Relaxed structures: MgZnSnO4

In MgZnSnO4, one Sn atom in 4 was replaced by Al or Bi. All runs used one cell of 28 atoms, in which the atoms and the lattice relaxed.

MgZnSnO4 (Imma), relaxed in PBEsol (VASP):
{"group": "Imma", "cell": {"a": 6.053, "b": 6.238, "c": 8.703}, "sites": [["Mg", "4e", 0, 0.25, 0.362], ["O", "8h", 0, 0.0164, 0.7653], ["O", "8i", 0.2337, 0.25, 0], ["Sn", "4a", 0, 0, 0], ["Zn", "4d", 0.25, 0.25, 0.75]]}

Al substituting for Sn in MgZnSnO4 (Imma), 1 in 4, relaxed in PBEsol (VASP):
{"group": "P2/m", "cell": {"a": 6.113, "b": 5.957, "c": 8.714, "beta": 90.32}, "sites": [["Al", "1a", 0, 0, 0], ["Mg", "2m", 0.2456, 0, 0.6432], ["Mg", "2n", 0.2483, 0.5, 0.8709], ["O", "2m", 0.0134, 0, 0.2208], ["O", "2m", 0.4786, 0, 0.2368], ["O", "2n", 0.0156, 0.5, 0.2644], ["O", "2n", 0.4791, 0.5, 0.2618], ["O", "4o", 0.2369, 0.2246, 0.9986], ["O", "4o", 0.2491, 0.2631, 0.5], ["Sn", "1d", 0.5, 0, 0], ["Sn", "1f", 0, 0.5, 0.5], ["Sn", "1h", 0.5, 0.5, 0.5], ["Zn", "4o", 0.2415, 0.248, 0.2411]]}

Bi substituting for Sn in MgZnSnO4 (Imma), 1 in 4, spin-polarized, relaxed in PBEsol (VASP):
{"group": "P2/m", "cell": {"a": 6.316, "b": 6.097, "c": 8.735, "beta": 90.14}, "sites": [["Bi", "1a", 0, 0, 0], ["Mg", "2m", 0.2503, 0, 0.6325], ["Mg", "2n", 0.2568, 0.5, 0.8589], ["O", "2m", 0.0242, 0, 0.2512], ["O", "2m", 0.4876, 0, 0.2354], ["O", "2n", 0.0145, 0.5, 0.2651], ["O", "2n", 0.4809, 0.5, 0.2674], ["O", "4o", 0.2509, 0.2695, 0.5002], ["O", "4o", 0.2648, 0.243, 0.0029], ["Sn", "1d", 0.5, 0, 0], ["Sn", "1f", 0, 0.5, 0.5], ["Sn", "1h", 0.5, 0.5, 0.5], ["Zn", "4o", 0.2539, 0.2509, 0.253]]}
